Relaxed structures: Bi2Te2Se

Biaxial strain was applied to a sheet of Bi2Te2Se in its plane. Positive strain is tensile. Only the atoms relaxed in the strained cells.

A sheet of Bi2Te2Se, -0.8% biaxial strain in its plane, relaxed in PBEsol (VASP):
5
Lattice="4.2285 0 0 -2.1142 3.6619 0 0 0 20.2158" pbc="T T F"
Te 0 2.441 6.473
Bi 2.114 1.221 8.253
Se 0 0 10.108
Bi 0 2.441 11.962
Te 2.114 1.221 13.743

A sheet of Bi2Te2Se, -0.8% biaxial strain in its plane, relaxed in LDA (GPAW):
5
Lattice="4.1838 0 0 -2.0919 3.6233 0 0 0 20.2158" pbc="T T F"
Te 0 2.416 6.498
Bi 2.092 1.208 8.267
Se 0 0 10.108
Bi 0 2.416 11.949
Te 2.092 1.208 13.718

A sheet of Bi2Te2Se, +0.8% biaxial strain in its plane, relaxed in LDA (GPAW):
5
Lattice="4.2513 0 0 -2.1256 3.6817 0 0 0 20.2158" pbc="T T F"
Te 0 2.454 6.561
Bi 2.126 1.227 8.299
Se 0 0 10.108
Bi 0 2.454 11.916
Te 2.126 1.227 13.655

A sheet of Bi2Te2Se, +1.6% biaxial strain in its plane, relaxed in LDA (GPAW):
5
Lattice="4.285 0 0 -2.1425 3.7109 0 0 0 20.2158" pbc="T T F"
Te 0 2.474 6.593
Bi 2.143 1.237 8.316
Se 0 0 10.108
Bi 0 2.474 11.9
Te 2.143 1.237 13.623
